Relaxed structures: CdZnSe2

The crystal structure of CdZnSe2 was changed from R3m to P-4m2 or P3m1. The composition was held, and the atoms and the lattice relaxed within each structure's symmetry.

CdZnSe2 (R3m), relaxed in rev-vdW-DF2 (CP2K):
{"group": "R3m", "cell": {"a": 4.207, "c": 20.77}, "sites": [["Cd", "3a", 0, 0, 0.4979], ["Se", "3a", 0, 0, 0.3693], ["Se", "3a", 0, 0, 0.8815], ["Zn", "3a", 0, 0, 0.0012]]}

CdZnSe2 (P-4m2), relaxed in rev-vdW-DF2 (CP2K):
{"group": "P-4m2", "cell": {"a": 4.195, "c": 6.021}, "sites": [["Cd", "1a", 0, 0, 0], ["Se", "2g", 0, 0.5, 0.7263], ["Zn", "1c", 0.5, 0.5, 0.5]]}

CdZnSe2 (P3m1), relaxed in rev-vdW-DF2 (CP2K):
{"group": "P3m1", "cell": {"a": 4.199, "c": 6.959}, "sites": [["Cd", "1c", "2/3", "1/3", 0.493], ["Se", "1a", 0, 0, 0.6445], ["Se", "1c", "2/3", "1/3", 0.1087], ["Zn", "1a", 0, 0, 0.0018]]}
